Computed properties of MgHgO2 (R-3m)

The starting structure is a calculated one, made by putting other elements into a structure from the Materials Project or the Crystallography Open Database and relaxing it with the learned potential PET-OMat.

VASP relaxed the cell in r2SCAN, with PBE PAW potentials (O, Mg, Hg), a 520 eV cutoff, Gaussian smearing of 0.02 eV. That geometry also served for the hybrid HSE06 (VASP).

Computing times, on virtual CPUs of a shared Intel Xeon server
Method | k-points | One run
r2SCAN (VASP) | 10×10×10 | not given
mBJ (VASP) | 10×10×10 | not given
TASK (GPAW) | 10×10×10 | 8.6 min on 2 CPUs
DD-RSH-CAM (VASP) | 6×6×6 | not given
HSE06 (VASP) | 6×6×6 | not given
One run is the wall time to compute the 4-atom cell from scratch, at fixed geometry with those k-points, plus any analysis of its bands, orbitals and charges, which differs between methods. One run of DD-RSH-CAM (VASP) leaves out the run for its permittivity.

Spin-orbit coupling is left out of the gap, though the crystal holds Hg. A mobility here is the drift mobility that phonons alone allow, with no impurities, defects or alloy disorder; a Hall mobility can be 0.6 to 2 times that. It is from the Boltzmann equation at the r2SCAN geometry, with bands fitted to a separate HSE06 run and spin–orbit coupling added. The phonons and couplings are PBEsol's, as the program for them takes no meta-GGA. The phonons are adjusted to match the speeds of sound and zone-centre vibrations of r2SCAN (VASP), and PBEsol's permittivity is lowered by a rule tuned to measured ones. In tests with r2SCAN the mobility was 0.7 to 1.2 times the highest measured one for the purest crystals (Si, Ge, GaAs and InP). Across 33 crystals this ratio was typically 1.3, as it was with PBEsol, and between 0.8 and 5 in four cases out of five. A change of under about 10% can be numerical.

The crystal is trigonal, R-3m (No. 166, hexagonal axes), with a = 3.196 Å, c = 18.121 Å. Its sites are O 6c (0, 0, 0.3899); Mg 3a (0, 0, 0); Hg 3b (0, 0, 1/2).

At 0 K, r2SCAN finds no imaginary vibration at the zone centre, though local-orbital vdW-DF-C09 in the program SIESTA finds it unstable against strain.

Property | r2SCAN | HSE06
Band gap (eV) | 2.27 | 3.16
Formation energy (eV/atom) | −1.704 | n/a
Volume per atom (Å³) | 13.36 | n/a
Electron mobility at 300 K (mean over directions), in cm²/(V s) | 133 | n/a

In r2SCAN the gap is indirect; the valence edge is mainly O p. The hybrid DD-RSH-CAM in the program VASP disagrees on the band gap, giving 4.09 eV.